Relaxed structures: TiFeCoSi

In TiFeCoSi, a fraction x of the Ti atoms was replaced by Ta. Every composition used one cell of 12 atoms with 3 of these sites, and the atoms and the lattice relaxed.

TiFeCoSi (I-4m2), spin-polarized, relaxed in r2SCAN:
{"group": "I-4m2", "cell": {"a": 4.018, "c": 5.676}, "sites": [["Co", "2c", 0, 0.5, 0.25], ["Fe", "2d", 0, 0.5, 0.75], ["Si", "2b", 0, 0, 0.5], ["Ti", "2a", 0, 0, 0]]}

TiFeCoSi (I-4m2), spin-polarized, relaxed in PBEsol:
{"group": "I-4m2", "cell": {"a": 4.0, "c": 5.653}, "sites": [["Co", "2d", 0, 0.5, 0.75], ["Fe", "2c", 0, 0.5, 0.25], ["Si", "2b", 0, 0, 0.5], ["Ti", "2a", 0, 0, 0]]}

TaTi2Fe3Co3Si3 (Imm2), spin-polarized, relaxed in PBEsol:
{"group": "Imm2", "cell": {"a": 4.036, "b": 12.109, "c": 5.711}, "sites": [["Co", "2b", 0, 0.5, 0.7555], ["Co", "4d", 0, 0.1681, 0.7475], ["Fe", "2b", 0, 0.5, 0.2476], ["Fe", "4d", 0, 0.1676, 0.251], ["Si", "2a", 0, 0, 0.4997], ["Si", "4d", 0, 0.3319, 0.5001], ["Ta", "2a", 0, 0, 0.9999], ["Ti", "4d", 0, 0.3327, 0]]}

Ta2TiFe3Co3Si3 (Imm2), spin-polarized, relaxed in PBEsol:
{"group": "Imm2", "cell": {"a": 4.071, "b": 12.216, "c": 5.759}, "sites": [["Co", "2a", 0, 0, 0.7447], ["Co", "4d", 0, 0.3352, 0.753], ["Fe", "2a", 0, 0, 0.2515], ["Fe", "4d", 0, 0.3341, 0.2491], ["Si", "2b", 0, 0.5, 0.5002], ["Si", "4d", 0, 0.1651, 0.4997], ["Ta", "4d", 0, 0.1662, 0.9998], ["Ti", "2b", 0, 0.5, 0.0003]]}

TaFeCoSi (F-43m), spin-polarized, relaxed in HISS:
{"group": "F-43m", "cell": {"a": 5.816}, "sites": [["Co", "4b", 0, 0, 0.5], ["Fe", "4a", 0, 0, 0], ["Si", "4c", 0.25, 0.25, 0.25], ["Ta", "4d", 0.25, 0.25, 0.75]]}
